Computed properties of SnTaGe2 (R3m)

This crystal was modelled from SnSiGe2 (R3m; itself made from SiGe by substitution) by replacing Si by Ta.

How was it computed?
Quantum ESPRESSO relaxed the cell in PBE, with GBRV 1.5 ultrasoft PBE pseudopotentials, cutoffs of 60 Ry for the orbitals and 480 Ry for the density, and Gaussian smearing of 0.1 eV. A copy was also relaxed with revPBE (VASP).

Computing times, on virtual CPUs of a shared server
Method | k-points | One run
PBE (Quantum ESPRESSO) | 10×10×10 | 2.2 min on 6 CPUs
revPBE (VASP) | 10×10×10 | not given
rSCAN (VASP) | 10×10×10 | not given
One run is the wall time to compute the 4-atom cell from scratch, at fixed geometry with those k-points, plus any analysis of its bands, orbitals and charges, which differs between methods.

A machine-learned potential finds that this structure, once disturbed, distorts and gains at least 449 meV per atom. The density of states is a broadened average over interpolated bands, and can be 20% or more from the value at the Fermi level itself. The Fermi velocity is from interpolated bands, which at times puts it 10 to 20% too low.

Where are the atoms?
The crystal is trigonal, R3m (No. 160, hexagonal axes), with a = 4.239 Å, c = 21.392 Å. Its sites are Ta 3a (0, 0, 0.5002); Ge 3a (0, 0, 0.3822), 3a (0, 0, 0.8687); Sn 3a (0, 0, 0.9990).

What does the calculation predict?
Formation energy (eV/atom): PBE gives 0.580, revPBE gives 0.570
Volume per atom (Å³): PBE gives 27.75, revPBE gives 28.45
Density of states at E_F (states/eV per atom): PBE gives 0.49, revPBE gives 0.49
Mean Fermi velocity (10⁵ m/s): PBE gives 3.7, revPBE gives 3.7

It has no band gap in PBE, and the states at the Fermi level are mainly Ta d. The machine-learned potential MACE-MPA-0 has no result, as it relaxes the crystal to another structure.

What is known of its stability?
In PBE it is unstable against its elements.